K2NiSn2O6 (C2221)

The starting structure is that of K2ZnGe2O6 (C2221), with Zn replaced by Ni, and Ge replaced by Sn.

Method
VASP relaxed the atoms and the lattice in PBE+U, with PBE PAW potentials (O, K_sv, Ni_pv, Sn_d), a 520 eV cutoff, Gaussian smearing of 0.05 eV, U = 6.2 eV on Ni d and 4×4×2 k-points along the computed cell's own vectors. r2SCAN was run once at that geometry, with no U, from the same starting spins. The spins are collinear and spin–orbit coupling is left out, so no moment has an orbital part. An atom's moment is the part within a sphere round it, so the atoms' moments needn't add up to the cell's. In a test, such moments on V to Ni lay typically 0.2 to 0.4 μB from measured ordered moments. In a test, a search of spin orders like the one below ended with antiparallel spins for three in four known antiferromagnets, and with parallel ones for seven in eight ferromagnets.

Computing times, on virtual CPUs of a shared Intel Xeon server
Method | k-points | Work | Runs | Total CPU time
PBE+U (VASP) | 4×4×2 | 1 cell of 22 atoms, relaxed | 4 | 2.2 h
r2SCAN (VASP) | 4×4×2 | 1 cell of 22 atoms, fixed geometry | 1 | 73 min
A total includes any relaxation, mostly from another method's geometry, and further runs for band edges, spin states, other properties or references, whose cells and meshes can differ.

A machine-learned potential finds that the relaxed structure, once disturbed, distorts and gains about 11 meV per atom or more. The PBE+U formation energy is against the pure elements, each relaxed by the same method but with no U on Ni. It includes the fitted corrections of Wang et al. (2021) that the Materials Project uses: −0.687 eV for each O and −2.541 eV for each Ni. In a test on known compounds, such values lay typically 0.05 eV per atom from measured enthalpies, and over 0.18 in one case of ten. It doesn't show whether the crystal is stable against other compounds.

Structure
The crystal is orthorhombic, C2221 (No. 20), with a = 6.774 Å, b = 10.843 Å, c = 11.372 Å. These and the sites are of the conventional cell, and the computed one has 22 atoms.

Element | Site | Position | Spin moment in PBE+U (μB) | Spin moment in r2SCAN (μB)
O | 8c | 0.2173, 0.1563, 0.2113 | 0.04 | 0.07
O | 8c | 0.0866, 0.3864, 0.3777 | 0.03 | 0.07
O | 4a | 0.0234, 0, 0 | 0.01 | 0.01
O | 4b | 0, 0.1125, 3/4 | 0.00 | −0.01
K | 8c | 0.0916, 0.6780, 0.0824 | 0.00 | 0.00
Ni | 4b | 0, 0.2722, 1/4 | 1.78 | 1.64
Sn | 8c | 0.1793, 0.0105, 0.8497 | 0.00 | 0.00

Results
Property | Method and value
Net spin moment of the 22-atom cell | PBE+U gives 4.00 μB, r2SCAN gives 4.00 μB
Formation energy | PBE+U gives −1.731 eV/atom
Volume | PBE+U gives 18.98 Å³ per atom

In PBE+U the state given has parallel spins, and a gap at the computed k-points. Its spins started with sizes of 3 μB on Ni. The crystal was first relaxed from a start with parallel spins, and one other pattern of signs was then tried at that geometry. The first state is the one given. The other had antiparallel spins that cancel, and lay within 1 meV per atom of Ni of it, above or below. So small a difference leaves the true order open. The relaxation kept the symmetry of the atoms and their starting spins. Any distortions of under 0.02 Å were then averaged out.